Relaxed structures: Sr2Ag3AlSn4

One point defect at a time was put into Sr2Ag3AlSn4: Ag vacancy (5-fold site); Sn vacancy (site 3 of 3); Al-on-Sn antisite (site 3 of 3). The perfect cell has 30 atoms. Its lattice was held, and the atoms relaxed.

A neutral Sn vacancy (site 3 of 3) in Sr2Ag3AlSn4 (P-4m2), 30-atom cell, relaxed in r2SCAN:
29
Lattice="-4.5393 4.5393 0 -9.0785 -4.5393 0 0 0 12.2499" pbc="T T T"
Ag -4.539 0 0.062
Al -6.809 2.27 0.061
Sn -11.348 0 1.538
Sn -6.929 -0.014 1.61
Sn -2.15 0.014 1.61
Sr -4.536 -2.223 3.005
Sr -4.543 2.223 3.005
Sr -9.078 -2.27 3.08
Ag -11.348 0 4.327
Ag -6.838 -0.015 4.36
Ag -2.24 0.015 4.36
Sn -4.539 0 6.123
Sn -6.809 2.27 6.132
Sn -6.771 -2.278 6.17
Sn -9.087 0.039 6.176
Sn -2.307 2.278 6.17
Sn -4.531 4.501 6.176
Ag -9.078 -2.27 7.851
Ag -4.495 -2.228 7.976
Ag -4.583 2.228 7.976
Sr -11.348 0 9.235
Sr -6.747 -0.027 9.292
Sr -2.332 0.027 9.292
Sn -9.088 2.039 10.718
Sn -4.53 2.501 10.718
Ag -9.079 -3.817 11.963
Ag -9.078 -0.722 11.963
Al -11.304 -2.285 12.234
Al -6.853 -2.254 12.234

A neutral Sn vacancy (site 3 of 3) in Sr2Ag3AlSn4 (P-4m2), 30-atom cell, relaxed in PBEsol:
29
Lattice="-4.499 4.499 0 -8.998 -4.499 0 0 0 12.124" pbc="T T T"
Ag -4.499 0 0.048
Al -6.748 2.249 0.059
Sn -11.247 0 1.526
Sn -6.86 -0.021 1.601
Sn -2.138 0.021 1.601
Sr -8.998 -2.249 3.03
Sr -4.495 -2.2 2.961
Sr -4.503 2.2 2.961
Ag -11.247 0 4.29
Ag -6.783 -0.016 4.322
Ag -2.215 0.016 4.322
Sn -6.73 -2.257 6.112
Sn -9.008 0.02 6.12
Sn -4.499 0 6.053
Sn -6.748 2.249 6.065
Sn -2.268 2.257 6.112
Sn -4.489 4.479 6.12
Ag -8.998 -2.249 7.849
Ag -4.462 -2.213 7.88
Ag -4.536 2.213 7.88
Sr -11.247 0 9.14
Sr -6.692 -0.022 9.2
Sr -2.306 0.022 9.2
Sn -9.02 2.041 10.601
Sn -4.477 2.458 10.601
Ag -8.998 -3.874 11.864
Ag -8.997 -0.625 11.864
Al -11.138 -2.265 12.063
Al -6.858 -2.234 12.063

A neutral Al-on-Sn antisite (site 3 of 3) in Sr2Ag3AlSn4 (P-4m2), 30-atom cell, relaxed in r2SCAN:
30
Lattice="-4.5393 4.5393 0 -9.0785 -4.5393 0 0 0 12.2499" pbc="T T T"
Ag -4.539 0 0.009
Al -6.809 2.27 0.02
Sn -11.348 0 1.606
Sn -6.831 0 1.65
Sn -2.248 0 1.65
Sr -4.552 -2.264 3.036
Sr -4.526 2.264 3.036
Sr -9.078 -2.27 3.066
Ag -11.348 0 4.344
Ag -6.813 0.002 4.37
Ag -2.265 -0.002 4.37
Sn -9.074 -4.53 6.143
Sn -11.341 -2.267 6.138
Sn -6.816 -2.273 6.138
Sn -9.083 -0.009 6.143
Sn -4.539 0 6.138
Sn -6.809 2.27 6.133
Ag -9.068 2.274 7.918
Ag -4.55 2.266 7.918
Ag -9.078 -2.27 7.98
Sr -11.348 0 9.194
Sr -6.798 -0.016 9.227
Sr -2.28 0.016 9.227
Al -9.078 -2.27 10.509
Sn -9.105 2.194 10.656
Sn -4.513 2.345 10.656
Ag -9.096 -4.299 12.169
Al -11.212 -2.283 12.193
Al -6.945 -2.256 12.193
Ag -9.061 -0.241 12.169

A neutral Al-on-Sn antisite (site 3 of 3) in Sr2Ag3AlSn4 (P-4m2), 30-atom cell, relaxed in PBEsol:
30
Lattice="-4.499 4.499 0 -8.998 -4.499 0 0 0 12.124" pbc="T T T"
Ag -4.499 0 0.007
Al -6.748 2.249 0.017
Sn -11.247 0 1.599
Sn -6.767 -0.003 1.643
Sn -2.231 0.003 1.643
Sr -8.998 -2.249 3.021
Sr -4.51 -2.244 2.99
Sr -4.488 2.244 2.99
Ag -11.247 0 4.306
Ag -6.751 0.002 4.333
Ag -2.247 -0.002 4.333
Sn -8.993 -4.494 6.08
Sn -6.752 -2.252 6.075
Sn -11.244 -2.247 6.075
Sn -9.003 -0.005 6.08
Sn -4.499 0 6.078
Sn -6.748 2.249 6.073
Ag -4.508 2.246 7.833
Ag -8.988 2.253 7.833
Ag -8.998 -2.249 7.873
Sr -11.247 0 9.113
Sr -6.739 -0.014 9.151
Sr -2.259 0.014 9.151
Al -8.998 -2.249 10.38
Sn -9.029 2.178 10.54
Sn -4.468 2.321 10.54
Ag -9.015 -4.274 12.046
Ag -8.981 -0.225 12.046
Al -11.102 -2.263 12.067
Al -6.894 -2.236 12.067
